Relaxed structures: Ge3N4

In Ge3N4, every Ge atom was replaced by Si or Sn. Each began in the structure of Ge3N4, and the atoms and the lattice relaxed within its symmetry.

Si3N4 (I-43d), held on the lattice of Ge3N4, relaxed in PBE (GPAW):
{"group": "I-43d", "cell": {"a": 6.897}, "sites": [["N", "16c", 0.0359, 0.4641, 0.5359], ["Si", "12a", 0, 0.25, 0.375]]}
